Relaxed structures: MgTiIrIn

In MgTiIrIn, every Mg atom was replaced by Ca, Sr or Ba. Each began in the structure of MgTiIrIn, and the atoms and the lattice relaxed within its symmetry.

MgTiIrIn (F-43m), relaxed in N12 (VASP):
{"group": "F-43m", "cell": {"a": 6.382}, "sites": [["In", "4d", 0.25, 0.25, 0.75], ["Ir", "4b", 0, 0, 0.5], ["Mg", "4a", 0, 0, 0], ["Ti", "4c", 0.25, 0.25, 0.25]]}

CaTiIrIn (F-43m), relaxed in N12 (VASP):
{"group": "F-43m", "cell": {"a": 6.593}, "sites": [["Ca", "4a", 0, 0, 0], ["In", "4d", 0.25, 0.25, 0.75], ["Ir", "4b", 0, 0, 0.5], ["Ti", "4c", 0.25, 0.25, 0.25]]}

CaTiIrIn (F-43m), relaxed in r2SCAN (GPAW):
{"group": "F-43m", "cell": {"a": 6.638}, "sites": [["Ca", "4a", 0, 0, 0], ["In", "4d", 0.25, 0.25, 0.75], ["Ir", "4b", 0, 0, 0.5], ["Ti", "4c", 0.25, 0.25, 0.25]]}

SrTiIrIn (F-43m), unstable to distortion according to a learned potential, relaxed in N12 (VASP):
{"group": "F-43m", "cell": {"a": 6.766}, "sites": [["In", "4d", 0.25, 0.25, 0.75], ["Ir", "4b", 0, 0, 0.5], ["Sr", "4a", 0, 0, 0], ["Ti", "4c", 0.25, 0.25, 0.25]]}

SrTiIrIn (F-43m), unstable to distortion according to a learned potential, relaxed in r2SCAN (GPAW):
{"group": "F-43m", "cell": {"a": 6.809}, "sites": [["In", "4d", 0.25, 0.25, 0.75], ["Ir", "4b", 0, 0, 0.5], ["Sr", "4a", 0, 0, 0], ["Ti", "4c", 0.25, 0.25, 0.25]]}

BaTiIrIn (F-43m), unstable to distortion according to a learned potential, relaxed in N12 (VASP):
{"group": "F-43m", "cell": {"a": 6.936}, "sites": [["Ba", "4a", 0, 0, 0], ["In", "4d", 0.25, 0.25, 0.75], ["Ir", "4b", 0, 0, 0.5], ["Ti", "4c", 0.25, 0.25, 0.25]]}

BaTiIrIn (F-43m), unstable to distortion according to a learned potential, relaxed in r2SCAN (GPAW):
{"group": "F-43m", "cell": {"a": 6.999}, "sites": [["Ba", "4a", 0, 0, 0], ["In", "4d", 0.25, 0.25, 0.75], ["Ir", "4b", 0, 0, 0.5], ["Ti", "4c", 0.25, 0.25, 0.25]]}
